Relaxed structures: GaSe

In GaSe, a fraction x of the Ga atoms was replaced by Al. Every composition used one cell of 12 atoms with 6 of these sites, and the atoms and the lattice relaxed.

GaSe (R-3m), relaxed in r2SCAN+D3(BJ) (our DFT code):
{"group": "R-3m", "cell": {"a": 3.765, "c": 24.052}, "sites": [["Ga", "6c", 0, 0, 0.0504], ["Se", "6c", 0, 0, 0.2352]]}

GaSe (started in R-3m), relaxed in LDA (GPAW):
{"group": "C2/m", "cell": {"a": 6.468, "b": 3.734, "c": 8.097, "beta": 105.43}, "sites": [["Ga", "4i", 0.0514, 0, 0.1542], ["Se", "4i", 0.2322, 0, 0.6965]]}

GaSe (started in R-3m), relaxed in HSE06+D3(BJ) (our DFT code):
{"group": "C2/m", "cell": {"a": 6.473, "b": 3.737, "c": 8.117, "beta": 105.41}, "sites": [["Ga", "4i", 0.0516, 0, 0.1548], ["Se", "4i", 0.2327, 0, 0.6979]]}

AlGa2Se3 (P-1), relaxed in rVV10 (our DFT code) (doubtful: it relaxed to a cell whose proportions differ from the given one's by over 8%):
{"group": "P-1", "cell": {"a": 6.667, "b": 6.667, "c": 8.343, "alpha": 97.66, "beta": 97.64, "gamma": 119.99}, "sites": [["Al", "2i", 0.2244, 0.3913, 0.1739], ["Ga", "2i", 0.1202, 0.2869, 0.8614], ["Ga", "2i", 0.4487, 0.949, 0.8462], ["Se", "2i", 0.0678, 0.9037, 0.7002], ["Se", "2i", 0.2639, 0.7676, 0.2999], ["Se", "2i", 0.3967, 0.5642, 0.7005]]}

AlGa2Se3 (P-1), relaxed in LDA (GPAW):
{"group": "P-1", "cell": {"a": 6.458, "b": 6.458, "c": 8.155, "alpha": 97.59, "beta": 97.58, "gamma": 120.0}, "sites": [["Al", "2i", 0.2237, 0.3905, 0.1712], ["Ga", "2i", 0.1191, 0.2857, 0.8575], ["Ga", "2i", 0.4489, 0.9491, 0.8466], ["Se", "2i", 0.0683, 0.9037, 0.6969], ["Se", "2i", 0.2657, 0.7705, 0.3032], ["Se", "2i", 0.3943, 0.5636, 0.697]]}

AlGa2Se3 (P-1), relaxed in HSE06+D3(BJ) (our DFT code):
{"group": "P-1", "cell": {"a": 6.463, "b": 6.463, "c": 8.161, "alpha": 74.69, "beta": 82.42, "gamma": 60.0}, "sites": [["Al", "2i", 0.1668, 0.1097, 0.1707], ["Ga", "2i", 0.1667, 0.2145, 0.8566], ["Ga", "2i", 0.4998, 0.4488, 0.1542], ["Se", "2i", 0.1646, 0.4036, 0.3017], ["Se", "2i", 0.1688, 0.9359, 0.6982], ["Se", "2i", 0.4958, 0.2695, 0.6982]]}

AlGaSe2 (Cm), relaxed in LDA (GPAW):
{"group": "Cm", "cell": {"a": 6.453, "b": 11.177, "c": 8.185, "beta": 105.25}, "sites": [["Al", "2a", 0.3918, 0, 0.1754], ["Al", "4b", 0.2778, 0.3332, 0.8335], ["Ga", "2a", 0.2873, 0, 0.8622], ["Ga", "4b", 0.3821, 0.3334, 0.1461], ["Se", "2a", 0.0613, 0.5, 0.6977], ["Se", "2a", 0.0963, 0, 0.3033], ["Se", "4b", 0.0681, 0.1643, 0.6976], ["Se", "4b", 0.1037, 0.3309, 0.3034]]}

AlGaSe2 (Cm), relaxed in HSE06+D3(BJ) (our DFT code):
{"group": "Cm", "cell": {"a": 6.458, "b": 11.186, "c": 8.182, "beta": 105.26}, "sites": [["Al", "2a", 0.3916, 0, 0.1747], ["Al", "4b", 0.2779, 0.3332, 0.8336], ["Ga", "2a", 0.2869, 0, 0.8609], ["Ga", "4b", 0.3823, 0.3334, 0.147], ["Se", "2a", 0.0623, 0.5, 0.6988], ["Se", "2a", 0.0964, 0, 0.3021], ["Se", "4b", 0.0682, 0.1646, 0.6989], ["Se", "4b", 0.1029, 0.3312, 0.3022]]}

Al5GaSe6 (Cm), relaxed in rVV10 (our DFT code) (doubtful: it relaxed to a cell whose proportions differ from the given one's by over 8%):
{"group": "Cm", "cell": {"a": 6.632, "b": 11.486, "c": 8.423, "beta": 105.21}, "sites": [["Al", "2a", 0.0555, 0, 0.167], ["Al", "4b", 0.0511, 0.3334, 0.1531], ["Al", "4b", 0.4457, 0.1667, 0.8371], ["Ga", "2a", 0.4523, 0.5, 0.8571], ["Se", "2a", 0.2321, 0, 0.7002], ["Se", "2a", 0.2641, 0.5, 0.2985], ["Se", "4b", 0.2341, 0.334, 0.7002], ["Se", "4b", 0.2671, 0.1677, 0.2982]]}

Al5GaSe6 (Cm), relaxed in LDA (GPAW):
{"group": "Cm", "cell": {"a": 6.435, "b": 11.146, "c": 8.261, "beta": 105.06}, "sites": [["Al", "2a", 0.4451, 0.5, 0.835], ["Al", "4b", 0.0545, 0.3333, 0.1635], ["Al", "4b", 0.4482, 0.1666, 0.8447], ["Ga", "2a", 0.0485, 0, 0.1458], ["Se", "2a", 0.2339, 0, 0.697], ["Se", "2a", 0.2709, 0.5, 0.3039], ["Se", "4b", 0.2316, 0.3326, 0.6971], ["Se", "4b", 0.2665, 0.1652, 0.3039]]}

Al5GaSe6 (Cm), relaxed in HSE06+D3(BJ) (our DFT code):
{"group": "Cm", "cell": {"a": 6.44, "b": 11.154, "c": 8.251, "beta": 105.09}, "sites": [["Al", "2a", 0.4452, 0.5, 0.8351], ["Al", "4b", 0.0544, 0.3333, 0.1633], ["Al", "4b", 0.4481, 0.1666, 0.8444], ["Ga", "2a", 0.0488, 0, 0.1465], ["Se", "2a", 0.2343, 0, 0.6984], ["Se", "2a", 0.2699, 0.5, 0.3026], ["Se", "4b", 0.2321, 0.3326, 0.6985], ["Se", "4b", 0.2663, 0.1655, 0.3025]]}

AlSe (R-3m), relaxed in r2SCAN+D3(BJ) (our DFT code):
{"group": "R-3m", "cell": {"a": 3.753, "c": 24.582}, "sites": [["Al", "6c", 0, 0, 0.0521], ["Se", "6c", 0, 0, 0.235]]}

AlSe (started in R-3m), relaxed in rVV10 (our DFT code) (doubtful: it relaxed to a cell whose proportions differ from the given one's by over 8%):
{"group": "C2/m", "cell": {"a": 6.621, "b": 3.822, "c": 8.449, "beta": 105.08}, "sites": [["Al", "4i", 0.0529, 0, 0.1577], ["Se", "4i", 0.2335, 0, 0.701]]}

AlSe (started in R-3m), relaxed in LDA (GPAW):
{"group": "C2/m", "cell": {"a": 6.427, "b": 3.711, "c": 8.3, "beta": 104.95}, "sites": [["Al", "4i", 0.053, 0, 0.1589], ["Se", "4i", 0.2322, 0, 0.6964]]}

AlSe (started in R-3m), relaxed in SCAN+rVV10 (VASP):
{"group": "C2/m", "cell": {"a": 6.501, "b": 3.756, "c": 8.5, "beta": 104.68}, "sites": [["Al", "4i", 0.0513, 0, 0.1558], ["Se", "4i", 0.2363, 0, 0.7059]]}

AlSe (started in R-3m), relaxed in HSE06+D3(BJ) (our DFT code):
{"group": "C2/m", "cell": {"a": 6.431, "b": 3.713, "c": 8.28, "beta": 104.98}, "sites": [["Al", "4i", 0.0531, 0, 0.1591], ["Se", "4i", 0.2326, 0, 0.6976]]}
